Relaxed structures: HfPtS4

Biaxial strain was applied to HfPtS4 in the (100) plane. Positive strain is tensile. Indices refer to the conventional cell of the ordered crystal (P2/m). On the hexagonal axes of the simpler crystal in which Hf and Pt aren't told apart, (100) is of the type {0001}. The atoms and the rest of the lattice relaxed, so that the only stress is the imposed one.

HfPtS4 (P2/m), -1.5% biaxial strain in the (100) plane, relaxed in r2SCAN+D3(BJ) (our DFT code):
{"group": "P2/m", "cell": {"a": 5.855, "b": 3.54, "c": 5.856, "beta": 91.72}, "sites": [["Hf", "1f", 0, 0.5, 0.5], ["Pt", "1a", 0, 0, 0], ["S", "2m", 0.2546, 0, 0.68], ["S", "2n", 0.2394, 0.5, 0.1488]]}

HfPtS4 (P2/m), -1.5% biaxial strain in the (100) plane, relaxed in rVV10 (Quantum ESPRESSO):
{"group": "P2/m", "cell": {"a": 5.804, "b": 3.601, "c": 5.948, "beta": 91.78}, "sites": [["Hf", "1f", 0, 0.5, 0.5], ["Pt", "1a", 0, 0, 0], ["S", "2m", 0.2609, 0, 0.6786], ["S", "2n", 0.2455, 0.5, 0.1504]]}

HfPtS4 (P2/m), +1.5% biaxial strain in the (100) plane, relaxed in r2SCAN+D3(BJ) (our DFT code):
{"group": "P2/m", "cell": {"a": 5.708, "b": 3.648, "c": 6.034, "beta": 91.61}, "sites": [["Hf", "1f", 0, 0.5, 0.5], ["Pt", "1a", 0, 0, 0], ["S", "2m", 0.2519, 0, 0.681], ["S", "2n", 0.2353, 0.5, 0.1482]]}

HfPtS4 (P2/m), +1.5% biaxial strain in the (100) plane, relaxed in rVV10 (Quantum ESPRESSO):
{"group": "P2/m", "cell": {"a": 5.643, "b": 3.71, "c": 6.129, "beta": 91.62}, "sites": [["Hf", "1f", 0, 0.5, 0.5], ["Pt", "1a", 0, 0, 0], ["S", "2m", 0.2588, 0, 0.6791], ["S", "2n", 0.2421, 0.5, 0.1497]]}

HfPtS4 (P2/m), +3% biaxial strain in the (100) plane, relaxed in r2SCAN+D3(BJ) (our DFT code):
{"group": "P2/m", "cell": {"a": 5.63, "b": 3.702, "c": 6.123, "beta": 91.58}, "sites": [["Hf", "1f", 0, 0.5, 0.5], ["Pt", "1a", 0, 0, 0], ["S", "2m", 0.2505, 0, 0.6815], ["S", "2n", 0.2335, 0.5, 0.1481]]}

HfPtS4 (P2/m), +3% biaxial strain in the (100) plane, relaxed in rVV10 (Quantum ESPRESSO):
{"group": "P2/m", "cell": {"a": 5.556, "b": 3.765, "c": 6.219, "beta": 91.56}, "sites": [["Hf", "1f", 0, 0.5, 0.5], ["Pt", "1a", 0, 0, 0], ["S", "2m", 0.2578, 0, 0.6795], ["S", "2n", 0.2407, 0.5, 0.1497]]}

HfPtS4 (P2/m), +3% biaxial strain in the (100) plane, other dimensions held, relaxed in r2SCAN+D3(BJ) (our DFT code):
{"group": "P2/m", "cell": {"a": 5.783, "b": 3.702, "c": 6.124, "beta": 91.71}, "sites": [["Hf", "1f", 0, 0.5, 0.5], ["Pt", "1a", 0, 0, 0], ["S", "2m", 0.2442, 0, 0.6821], ["S", "2n", 0.2282, 0.5, 0.1483]]}

HfPtS4 (P2/m), +3% biaxial strain in the (100) plane, other dimensions held, relaxed in rVV10 (Quantum ESPRESSO):
{"group": "P2/m", "cell": {"a": 5.724, "b": 3.765, "c": 6.22, "beta": 91.75}, "sites": [["Hf", "1f", 0, 0.5, 0.5], ["Pt", "1a", 0, 0, 0], ["S", "2m", 0.2508, 0, 0.6805], ["S", "2n", 0.235, 0.5, 0.15]]}
